Trigonal Zn3CdSnSiO8 from first principles

Zn3CdSnSiO8 was modelled from Mg4SnSiO8 (F-43m; itself made from Mg2SiO4 by substitution) by replacing 25% of the Mg by Cd in an ordered pattern, then replacing Mg by Zn.

Method
We optimised the atoms and lattice with plane-wave PBEsol in our DFT code, keeping the symmetry. We then ran the hybrid PBE0 (VASP) on the result. For comparison we relaxed it with the machine-learned potential MACE-MPA-0.

Computing times, on virtual CPUs of a shared Intel Xeon (Granite Rapids) server
Method | k-points | One run
PBEsol (our DFT code) | 5×5×5 | 66 s on 1 CPU
r2SCAN+D3(BJ)-ATM (our DFT code) | 5×5×5 | 44 s on 1 CPU
PBE0 (VASP) | 3×3×3 | not given
MACE-MPA-0 | n/a | under 1 s on 1 CPU
One run is the wall time to compute the 14-atom cell from scratch, at fixed geometry with those k-points, plus any analysis of its bands, orbitals and charges, which differs between methods.

Properties
Band gap (eV): PBEsol gives 1.07, PBE0 gives 3.56
Formation energy (eV/atom): PBEsol gives −1.631, MACE-MPA-0 gives −1.726
Volume per atom (Å³): PBEsol gives 11.18, MACE-MPA-0 gives 11.70
Bulk modulus (GPa): PBEsol gives 165, MACE-MPA-0 gives 151
Harmonic-mean electron mass (m_e): PBEsol gives 0.225

In PBEsol the gap is nearly direct; the valence edge is mainly O p; the conduction edge is mainly O s and Zn s.

Stability
At 0 K, PBEsol finds no imaginary vibration at the zone centre.

Structure
The crystal is trigonal (R3m). Its primitive cell in POSCAR format:
Zn3CdSnSiO8
1.0
4.2638 4.2638 -0.0276
-0.0276 4.2638 4.2638
4.2638 -0.0276 4.2638
O Cd Zn Si Sn
8 1 3 1 1
Direct
0.1294 0.1294 0.1294
0.1238 0.6005 0.1238
0.6005 0.1238 0.1238
0.1238 0.1238 0.6005
0.6377 0.6377 0.6377
0.6447 0.0921 0.6447
0.0921 0.6447 0.6447
0.6447 0.6447 0.0921
0.3814 0.3814 0.3814
0.3731 0.8775 0.3731
0.8775 0.3731 0.3731
0.3731 0.3731 0.8775
0.7527 0.7527 0.7527
0.9954 0.9954 0.9954